Relaxed structures: Sc8Nb12Ge11As

A second As atom was put on Ge sites at different distances from the first, in As-doped Sc2Nb3Ge3. All runs used one cell of 32 atoms, in which the atoms and the lattice relaxed.

Sc8Nb12Ge11As (Imm2), relaxed in r2SCAN:
{"group": "Imm2", "cell": {"a": 10.823, "b": 13.649, "c": 7.782}, "sites": [["As", "2a", 0, 0, 0.1157], ["Ge", "2b", 0, 0.5, 0.6122], ["Ge", "4c", 0.2474, 0.5, 0.3864], ["Ge", "4d", 0, 0.1925, 0.6891], ["Ge", "4d", 0, 0.3075, 0.1883], ["Ge", "8e", 0.2495, 0.3052, 0.8022], ["Nb", "4d", 0, 0.1357, 0.3624], ["Nb", "4d", 0, 0.3654, 0.8616], ["Nb", "8e", 0.125, 0.333, 0.4973], ["Nb", "8e", 0.1251, 0.1663, 0.9975], ["Sc", "2a", 0, 0, 0.7524], ["Sc", "2b", 0, 0.5, 0.2483], ["Sc", "4c", 0.2491, 0, 0.2498], ["Sc", "8e", 0.2497, 0.1272, 0.624]]}

Sc8Nb12Ge11As (Imm2), relaxed in PBEsol:
{"group": "Imm2", "cell": {"a": 10.726, "b": 13.534, "c": 7.724}, "sites": [["As", "2a", 0, 0, 0.1133], ["Ge", "2b", 0, 0.5, 0.6104], ["Ge", "4c", 0.2474, 0.5, 0.3883], ["Ge", "4d", 0, 0.1933, 0.6898], ["Ge", "4d", 0, 0.3066, 0.1892], ["Ge", "8e", 0.2494, 0.3045, 0.8018], ["Nb", "4d", 0, 0.1343, 0.3629], ["Nb", "4d", 0, 0.3664, 0.8625], ["Nb", "8e", 0.1251, 0.333, 0.4974], ["Nb", "8e", 0.1252, 0.1662, 0.9976], ["Sc", "2a", 0, 0, 0.7499], ["Sc", "2b", 0, 0.5, 0.2462], ["Sc", "4c", 0.2491, 0, 0.2513], ["Sc", "8e", 0.2497, 0.1264, 0.6232]]}

Sc8Nb12Ge11As (Imm2), relaxed in r2SCAN+rVV10:
{"group": "Imm2", "cell": {"a": 10.791, "b": 13.61, "c": 7.764}, "sites": [["As", "2a", 0, 0, 0.115], ["Ge", "2b", 0, 0.5, 0.6115], ["Ge", "4c", 0.2474, 0.5, 0.3867], ["Ge", "4d", 0, 0.1927, 0.6894], ["Ge", "4d", 0, 0.3073, 0.1885], ["Ge", "8e", 0.2495, 0.3051, 0.8021], ["Nb", "4d", 0, 0.1352, 0.3628], ["Nb", "4d", 0, 0.3659, 0.862], ["Nb", "8e", 0.125, 0.333, 0.4973], ["Nb", "8e", 0.1252, 0.1663, 0.9975], ["Sc", "2a", 0, 0, 0.7515], ["Sc", "2b", 0, 0.5, 0.2476], ["Sc", "4c", 0.2491, 0, 0.2502], ["Sc", "8e", 0.2497, 0.1269, 0.6237]]}

Sc4Nb6Ge5As (Cm), close pair, relaxed in r2SCAN:
{"group": "Cm", "cell": {"a": 13.325, "b": 13.646, "c": 7.781, "beta": 125.73}, "sites": [["As", "2a", 0.0019, 0, 0.3711], ["As", "2a", 0.2486, 0.5, 0.8804], ["Ge", "2a", 0.2523, 0, 0.3872], ["Ge", "2a", 0.4975, 0, 0.8614], ["Ge", "4b", 0.0005, 0.1946, 0.9484], ["Ge", "4b", 0.2498, 0.3076, 0.3111], ["Ge", "4b", 0.2501, 0.1923, 0.8124], ["Ge", "4b", 0.4995, 0.1945, 0.4469], ["Nb", "4b", 0.125, 0.3336, 0.8774], ["Nb", "4b", 0.1251, 0.1662, 0.378], ["Nb", "4b", 0.2495, 0.1351, 0.1379], ["Nb", "4b", 0.2504, 0.3636, 0.6379], ["Nb", "4b", 0.3747, 0.167, 0.6274], ["Nb", "4b", 0.375, 0.3342, 0.1276], ["Sc", "2a", 0.0014, 0.5, 0.5011], ["Sc", "2a", 0.2491, 0, 0.7483], ["Sc", "2a", 0.2506, 0.5, 0.2465], ["Sc", "2a", 0.4992, 0.5, 0.0016], ["Sc", "4b", 0.0003, 0.3725, 0.1261], ["Sc", "4b", 0.4997, 0.3719, 0.6262]]}

Sc4Nb6Ge5As (Cm), close pair, relaxed in PBEsol:
{"group": "Cm", "cell": {"a": 13.211, "b": 13.529, "c": 7.722, "beta": 125.77}, "sites": [["As", "2a", 0.2515, 0, 0.1171], ["As", "2a", 0.498, 0.5, 0.6312], ["Ge", "2a", 0.0025, 0.5, 0.1406], ["Ge", "2a", 0.2478, 0.5, 0.6107], ["Ge", "4b", 0.0005, 0.3048, 0.5527], ["Ge", "4b", 0.2498, 0.3066, 0.1885], ["Ge", "4b", 0.2503, 0.1933, 0.6897], ["Ge", "4b", 0.4995, 0.3047, 0.0512], ["Nb", "4b", 0.1248, 0.1655, 0.8722], ["Nb", "4b", 0.1251, 0.333, 0.3725], ["Nb", "4b", 0.2496, 0.1349, 0.3627], ["Nb", "4b", 0.2505, 0.366, 0.8631], ["Nb", "4b", 0.375, 0.334, 0.6222], ["Nb", "4b", 0.3751, 0.1662, 0.1227], ["Sc", "2a", 0.0009, 0, 0.9997], ["Sc", "2a", 0.2491, 0, 0.7505], ["Sc", "2a", 0.2511, 0.5, 0.2495], ["Sc", "2a", 0.4987, 0, 0.5005], ["Sc", "4b", 0.0003, 0.1271, 0.3732], ["Sc", "4b", 0.4997, 0.1267, 0.8731]]}

Sc4Nb6Ge5As (Cm), close pair, relaxed in r2SCAN+rVV10:
{"group": "Cm", "cell": {"a": 13.288, "b": 13.608, "c": 7.762, "beta": 125.74}, "sites": [["As", "2a", 0.002, 0, 0.3709], ["As", "2a", 0.2486, 0.5, 0.8811], ["Ge", "2a", 0.2523, 0, 0.388], ["Ge", "2a", 0.4974, 0, 0.861], ["Ge", "4b", 0.0005, 0.1947, 0.9485], ["Ge", "4b", 0.2498, 0.3074, 0.3107], ["Ge", "4b", 0.2501, 0.1926, 0.8121], ["Ge", "4b", 0.4995, 0.1947, 0.447], ["Nb", "4b", 0.125, 0.3336, 0.8774], ["Nb", "4b", 0.1251, 0.1661, 0.378], ["Nb", "4b", 0.2495, 0.1346, 0.1374], ["Nb", "4b", 0.2504, 0.3641, 0.6375], ["Nb", "4b", 0.3748, 0.167, 0.6274], ["Nb", "4b", 0.375, 0.3343, 0.1276], ["Sc", "2a", 0.0014, 0.5, 0.5006], ["Sc", "2a", 0.2491, 0, 0.7493], ["Sc", "2a", 0.2507, 0.5, 0.2475], ["Sc", "2a", 0.4992, 0.5, 0.0012], ["Sc", "4b", 0.0003, 0.3727, 0.1264], ["Sc", "4b", 0.4997, 0.3722, 0.6265]]}

Sc4Nb6Ge5As (P1), middle pair, relaxed in r2SCAN:
32
Lattice="0.0005 -0.0084 -7.7674 -5.4078 6.8307 -3.8759 5.4111 6.8329 -3.8766" pbc="T T T"
Nb -1.352 11.371 -13.553
Nb 1.357 11.379 -13.555
Nb -2.697 8.705 -12.499
Nb 2.701 8.694 -12.493
As 0.009 9.455 -12.066
Sc 0.006 11.897 -10.674
As -2.705 6.82 -10.605
Ge 2.708 6.822 -10.578
Nb 1.358 4.543 -9.683
Nb -1.353 4.553 -9.684
Nb -1.351 9.102 -9.686
Nb 1.358 9.112 -9.687
Ge 0.031 6.826 -8.824
Ge 5.384 6.826 -8.819
Ge -0.005 2.651 -8.171
Ge -0.003 11.007 -8.165
Sc -2.704 6.83 -7.777
Sc 2.708 6.832 -7.745
Ge -2.685 4.215 -7.277
Ge 2.688 4.214 -7.271
Ge -2.7 9.453 -7.283
Ge 2.706 9.456 -7.278
Sc -0.001 5.088 -6.785
Sc 0 8.57 -6.794
Nb -1.354 2.274 -5.799
Nb 1.354 2.265 -5.8
Nb -2.71 4.97 -4.742
Nb 2.71 4.982 -4.735
Ge 0.006 4.166 -4.284
Sc -5.398 6.832 -3.885
Sc -0.009 6.825 -3.886
Sc 0.005 1.731 -2.898

Sc4Nb6Ge5As (P1), middle pair, relaxed in PBEsol:
32
Lattice="0.0006 -0.0078 -7.7094 -5.358 6.7715 -3.8474 5.3622 6.7744 -3.8483" pbc="T T T"
Nb -1.336 11.272 -13.452
Nb 1.344 11.283 -13.454
Nb -2.664 8.61 -12.412
Nb 2.671 8.605 -12.409
As 0.01 9.387 -11.972
Sc 0.006 11.806 -10.589
As -2.68 6.761 -10.506
Ge 2.684 6.764 -10.484
Nb -1.338 4.517 -9.613
Nb 1.345 4.505 -9.612
Nb -1.336 9.021 -9.616
Nb 1.344 9.034 -9.617
Ge 0.031 6.768 -8.773
Ge 5.335 6.768 -8.77
Ge -0.004 2.638 -8.108
Ge -0.002 10.902 -8.101
Sc -2.678 6.771 -7.696
Sc 2.684 6.773 -7.667
Ge -2.66 4.166 -7.23
Ge 2.663 4.164 -7.226
Ge -2.675 9.383 -7.236
Ge 2.683 9.388 -7.232
Sc -0.001 5.056 -6.729
Sc 0.001 8.486 -6.735
Nb 1.34 2.243 -5.758
Nb -1.34 2.255 -5.757
Nb -2.686 4.947 -4.713
Nb 2.686 4.954 -4.708
Ge 0.006 4.122 -4.25
Sc -5.348 6.772 -3.868
Sc -0.009 6.769 -3.869
Sc 0.005 1.706 -2.872

Sc4Nb6Ge5As (P1), middle pair, relaxed in r2SCAN+rVV10:
32
Lattice="0.0005 -0.0085 -7.7483 -5.392 6.8116 -3.8664 5.3954 6.8139 -3.867" pbc="T T T"
Nb -1.348 11.339 -13.519
Nb 1.352 11.348 -13.522
Nb -2.688 8.674 -12.471
Nb 2.692 8.663 -12.466
As 0.009 9.431 -12.036
As -2.697 6.801 -10.573
Sc 0.006 11.868 -10.646
Ge 2.7 6.803 -10.547
Nb -1.349 4.54 -9.661
Nb 1.354 4.531 -9.66
Nb -1.347 9.076 -9.663
Nb 1.354 9.086 -9.663
Ge 0.032 6.807 -8.805
Ge 5.368 6.807 -8.799
Ge -0.005 2.645 -8.15
Ge -0.003 10.973 -8.144
Sc -2.696 6.811 -7.75
Sc 2.7 6.813 -7.719
Ge -2.677 4.2 -7.262
Ge 2.68 4.199 -7.256
Ge -2.692 9.429 -7.267
Ge 2.699 9.433 -7.262
Sc -0.002 5.077 -6.766
Sc 0 8.542 -6.775
Nb -1.35 2.268 -5.785
Nb 1.35 2.258 -5.786
Nb -2.702 4.963 -4.734
Nb 2.702 4.975 -4.727
Ge 0.006 4.152 -4.272
Sc -5.383 6.812 -3.879
Sc -0.008 6.806 -3.88
Sc 0.005 1.722 -2.889

Sc4Nb6Ge5As (Amm2), far pair, relaxed in r2SCAN:
{"group": "Amm2", "cell": {"a": 5.411, "b": 13.65, "c": 7.78}, "sites": [["As", "2b", 0.5, 0, 0.1336], ["Ge", "2a", 0, 0, 0.3662], ["Ge", "4d", 0, 0.1946, 0.9473], ["Ge", "4e", 0.5, 0.1922, 0.5617], ["Nb", "4e", 0.5, 0.1363, 0.8883], ["Nb", "8f", 0.2498, 0.1664, 0.2526], ["Sc", "2a", 0, 0, 0.001], ["Sc", "2b", 0.5, 0, 0.4984], ["Sc", "4d", 0, 0.1275, 0.6261]]}

Sc4Nb6Ge5As (Amm2), far pair, relaxed in PBEsol:
{"group": "Amm2", "cell": {"a": 5.363, "b": 13.532, "c": 7.719}, "sites": [["As", "2b", 0.5, 0, 0.1361], ["Ge", "2a", 0, 0, 0.364], ["Ge", "4d", 0, 0.1954, 0.9476], ["Ge", "4e", 0.5, 0.1931, 0.5609], ["Nb", "4e", 0.5, 0.1349, 0.8876], ["Nb", "8f", 0.2496, 0.1662, 0.2524], ["Sc", "2a", 0, 0, 0.9995], ["Sc", "2b", 0.5, 0, 0.5009], ["Sc", "4d", 0, 0.1267, 0.6268]]}

Sc4Nb6Ge5As (Amm2), far pair, relaxed in r2SCAN+rVV10:
{"group": "Amm2", "cell": {"a": 5.395, "b": 13.611, "c": 7.76}, "sites": [["As", "2b", 0.5, 0, 0.1344], ["Ge", "2a", 0, 0, 0.3659], ["Ge", "4d", 0, 0.1948, 0.9474], ["Ge", "4e", 0.5, 0.1924, 0.5614], ["Nb", "4e", 0.5, 0.1358, 0.8878], ["Nb", "8f", 0.2497, 0.1663, 0.2525], ["Sc", "2a", 0, 0, 0.0005], ["Sc", "2b", 0.5, 0, 0.4993], ["Sc", "4d", 0, 0.1272, 0.6264]]}
